Crystal record: CaAu5Ge2 (Immm)

This crystal was derived from CaAu5Si2 (Immm) by replacing Si by Ge.

Method
The geometry is from r2SCAN (our DFT code, 500 eV cutoff) under symmetry constraints. Values from PBEsol (our DFT code) and the machine-learned potential MACE-MPA-0 follow a separate relaxation.

Computing times, on virtual CPUs of a shared AMD EPYC server
Method | k-points | One run
r2SCAN (our DFT code) | 10×10×10 | 1.7 min on 2 CPUs
r2SCAN (GPAW) | 10×10×10 | not given
PBEsol (our DFT code) | 10×10×10 | 2 min on 1 CPU
OFR2 (VASP) | 10×10×10 | not given
HSE06 (our DFT code) | 8×8×8 | 44 s on 16 CPUs
MACE-MPA-0 | n/a | under 1 s on 1 CPU
One run is the wall time to compute the 8-atom cell from scratch, at fixed geometry with those k-points, plus any analysis of its bands, orbitals and charges, which differs between methods.

A machine-learned potential finds that this structure, once disturbed, distorts and gains at least 6 meV per atom. The density of states is a broadened average over interpolated bands, and can be 20% or more from the value at the Fermi level itself.

Properties
Method | Formation energy (eV/atom) | Volume per atom (Å³) | Density of states at E_F (states/eV per atom) | Highest phonon at Γ (cm⁻¹)
r2SCAN | −0.270 | 19.98 | 0.30 | n/a
PBEsol | −0.285 | 19.46 | 0.33 | 231
MACE-MPA-0 | −0.266 | 20.60 | n/a | 207

It has no band gap in r2SCAN. It has none in HSE06 either.

Stability
At 0 K, PBEsol finds it unstable against strain.

Structure
The crystal is orthorhombic, Immm (No. 71), with a = 4.274 Å, b = 7.257 Å, c = 10.309 Å. Its sites are Ge 4j (0, 1/2, 0.2485); Ca 2a (0, 0, 0); Au 2d (0, 1/2, 0), 8l (0, 0.201, 0.3629).